Relaxed structures: ZrAuZn2

In ZrAuZn2, every Au atom was replaced by Cu, Cd or Pt. Each began in the structure of ZrAuZn2, and the atoms and the lattice relaxed within its symmetry.

ZrAuZn2 (F-43m), relaxed in LDA (GPAW):
{"group": "F-43m", "cell": {"a": 6.36}, "sites": [["Au", "4c", 0.25, 0.25, 0.25], ["Zn", "4b", 0, 0, 0.5], ["Zn", "4d", 0.25, 0.25, 0.75], ["Zr", "4a", 0, 0, 0]]}

ZrAuZn2 (F-43m), relaxed in vdW-DF3-opt1 (Quantum ESPRESSO):
{"group": "F-43m", "cell": {"a": 6.436}, "sites": [["Au", "4c", 0.25, 0.25, 0.25], ["Zn", "4b", 0, 0, 0.5], ["Zn", "4d", 0.25, 0.25, 0.75], ["Zr", "4a", 0, 0, 0]]}

ZrCuZn2 (F-43m), relaxed in PBEsol (our DFT code):
{"group": "F-43m", "cell": {"a": 6.202}, "sites": [["Cu", "4c", 0.25, 0.25, 0.25], ["Zn", "4b", 0, 0, 0.5], ["Zn", "4d", 0.25, 0.25, 0.75], ["Zr", "4a", 0, 0, 0]]}

ZrCuZn2 (F-43m), relaxed in LDA (GPAW):
{"group": "F-43m", "cell": {"a": 6.126}, "sites": [["Cu", "4c", 0.25, 0.25, 0.25], ["Zn", "4b", 0, 0, 0.5], ["Zn", "4d", 0.25, 0.25, 0.75], ["Zr", "4a", 0, 0, 0]]}

ZrCuZn2 (F-43m), relaxed in vdW-DF3-opt1 (Quantum ESPRESSO):
{"group": "F-43m", "cell": {"a": 6.204}, "sites": [["Cu", "4c", 0.25, 0.25, 0.25], ["Zn", "4b", 0, 0, 0.5], ["Zn", "4d", 0.25, 0.25, 0.75], ["Zr", "4a", 0, 0, 0]]}

ZrCdZn2 (F-43m), unstable to distortion according to a learned potential, relaxed in PBEsol (our DFT code):
{"group": "F-43m", "cell": {"a": 6.525}, "sites": [["Cd", "4c", 0.25, 0.25, 0.25], ["Zn", "4b", 0, 0, 0.5], ["Zn", "4d", 0.25, 0.25, 0.75], ["Zr", "4a", 0, 0, 0]]}

ZrCdZn2 (F-43m), unstable to distortion according to a learned potential, relaxed in LDA (GPAW):
{"group": "F-43m", "cell": {"a": 6.438}, "sites": [["Cd", "4c", 0.25, 0.25, 0.25], ["Zn", "4b", 0, 0, 0.5], ["Zn", "4d", 0.25, 0.25, 0.75], ["Zr", "4a", 0, 0, 0]]}

ZrCdZn2 (F-43m), unstable to distortion according to a learned potential, relaxed in vdW-DF3-opt1 (Quantum ESPRESSO):
{"group": "F-43m", "cell": {"a": 6.538}, "sites": [["Cd", "4c", 0.25, 0.25, 0.25], ["Zn", "4b", 0, 0, 0.5], ["Zn", "4d", 0.25, 0.25, 0.75], ["Zr", "4a", 0, 0, 0]]}

ZrPtZn2 (F-43m), relaxed in LDA (GPAW):
{"group": "F-43m", "cell": {"a": 6.263}, "sites": [["Pt", "4c", 0.25, 0.25, 0.25], ["Zn", "4b", 0, 0, 0.5], ["Zn", "4d", 0.25, 0.25, 0.75], ["Zr", "4a", 0, 0, 0]]}

ZrPtZn2 (F-43m), relaxed in vdW-DF3-opt1 (Quantum ESPRESSO):
{"group": "F-43m", "cell": {"a": 6.339}, "sites": [["Pt", "4c", 0.25, 0.25, 0.25], ["Zn", "4b", 0, 0, 0.5], ["Zn", "4d", 0.25, 0.25, 0.75], ["Zr", "4a", 0, 0, 0]]}

ZrCuZn2 (F-43m), held on the lattice of ZrAuZn2, relaxed in r2SCAN (our DFT code):
{"group": "F-43m", "cell": {"a": 6.47}, "sites": [["Cu", "4c", 0.25, 0.25, 0.25], ["Zn", "4b", 0, 0, 0.5], ["Zn", "4d", 0.25, 0.25, 0.75], ["Zr", "4a", 0, 0, 0]]}

ZrCuZn2 (F-43m), held on the lattice of ZrAuZn2, relaxed in PBEsol (our DFT code):
{"group": "F-43m", "cell": {"a": 6.424}, "sites": [["Cu", "4c", 0.25, 0.25, 0.25], ["Zn", "4b", 0, 0, 0.5], ["Zn", "4d", 0.25, 0.25, 0.75], ["Zr", "4a", 0, 0, 0]]}

ZrCuZn2 (F-43m), held on the lattice of ZrAuZn2, relaxed in LDA (GPAW):
{"group": "F-43m", "cell": {"a": 6.361}, "sites": [["Cu", "4c", 0.25, 0.25, 0.25], ["Zn", "4b", 0, 0, 0.5], ["Zn", "4d", 0.25, 0.25, 0.75], ["Zr", "4a", 0, 0, 0]]}

ZrCuZn2 (F-43m), held on the lattice of ZrAuZn2, relaxed in vdW-DF3-opt1 (Quantum ESPRESSO):
{"group": "F-43m", "cell": {"a": 6.436}, "sites": [["Cu", "4c", 0.25, 0.25, 0.25], ["Zn", "4b", 0, 0, 0.5], ["Zn", "4d", 0.25, 0.25, 0.75], ["Zr", "4a", 0, 0, 0]]}
